Relaxed structures: SrAgO2

In SrAgO2, every Sr atom was replaced by Mg or Ba. Each began in the structure of SrAgO2, and the atoms and the lattice relaxed within its symmetry.

SrAgO2 (Cmmm), relaxed in SG4 (VASP):
{"group": "Cmmm", "cell": {"a": 7.187, "b": 9.919, "c": 3.376}, "sites": [["Ag", "2a", 0, 0, 0], ["Ag", "2b", 0, 0.5, 0], ["O", "4h", 0.1783, 0, 0.5], ["O", "4i", 0, 0.2919, 0], ["Sr", "4f", 0.25, 0.25, 0.5]]}

MgAgO2 (Cmmm), relaxed in PBEsol (VASP):
{"group": "Cmmm", "cell": {"a": 6.297, "b": 8.839, "c": 3.15}, "sites": [["Ag", "2a", 0, 0, 0], ["Ag", "2b", 0, 0.5, 0], ["Mg", "4f", 0.25, 0.25, 0.5], ["O", "4h", 0.243, 0, 0.5], ["O", "4i", 0, 0.2555, 0]]}

MgAgO2 (Cmmm), relaxed in SG4 (VASP):
{"group": "Cmmm", "cell": {"a": 6.297, "b": 8.838, "c": 3.151}, "sites": [["Ag", "2a", 0, 0, 0], ["Ag", "2b", 0, 0.5, 0], ["Mg", "4f", 0.25, 0.25, 0.5], ["O", "4h", 0.2432, 0, 0.5], ["O", "4i", 0, 0.2553, 0]]}

BaAgO2 (Cmmm), relaxed in PBEsol (VASP):
{"group": "Cmmm", "cell": {"a": 7.791, "b": 10.274, "c": 3.436}, "sites": [["Ag", "2a", 0, 0, 0], ["Ag", "2b", 0, 0.5, 0], ["Ba", "4f", 0.25, 0.25, 0.5], ["O", "4h", 0.1584, 0, 0.5], ["O", "4i", 0, 0.3021, 0]]}

BaAgO2 (Cmmm), relaxed in SG4 (VASP):
{"group": "Cmmm", "cell": {"a": 7.786, "b": 10.283, "c": 3.439}, "sites": [["Ag", "2a", 0, 0, 0], ["Ag", "2b", 0, 0.5, 0], ["Ba", "4f", 0.25, 0.25, 0.5], ["O", "4h", 0.1587, 0, 0.5], ["O", "4i", 0, 0.3019, 0]]}

BaAgO2 (Cmmm), held on the lattice of SrAgO2, relaxed in r2SCAN (VASP):
{"group": "Cmmm", "cell": {"a": 7.226, "b": 9.989, "c": 3.392}, "sites": [["Ag", "2a", 0, 0, 0], ["Ag", "2b", 0, 0.5, 0], ["Ba", "4f", 0.25, 0.25, 0.5], ["O", "4h", 0.1732, 0, 0.5], ["O", "4i", 0, 0.2989, 0]]}

BaAgO2 (Cmmm), held on the lattice of SrAgO2, relaxed in PBEsol (VASP):
{"group": "Cmmm", "cell": {"a": 7.182, "b": 9.909, "c": 3.372}, "sites": [["Ag", "2a", 0, 0, 0], ["Ag", "2b", 0, 0.5, 0], ["Ba", "4f", 0.25, 0.25, 0.5], ["O", "4h", 0.1724, 0, 0.5], ["O", "4i", 0, 0.299, 0]]}

BaAgO2 (Cmmm), held on the lattice of SrAgO2, relaxed in SG4 (VASP):
{"group": "Cmmm", "cell": {"a": 7.187, "b": 9.919, "c": 3.377}, "sites": [["Ag", "2a", 0, 0, 0], ["Ag", "2b", 0, 0.5, 0], ["Ba", "4f", 0.25, 0.25, 0.5], ["O", "4h", 0.1725, 0, 0.5], ["O", "4i", 0, 0.2988, 0]]}
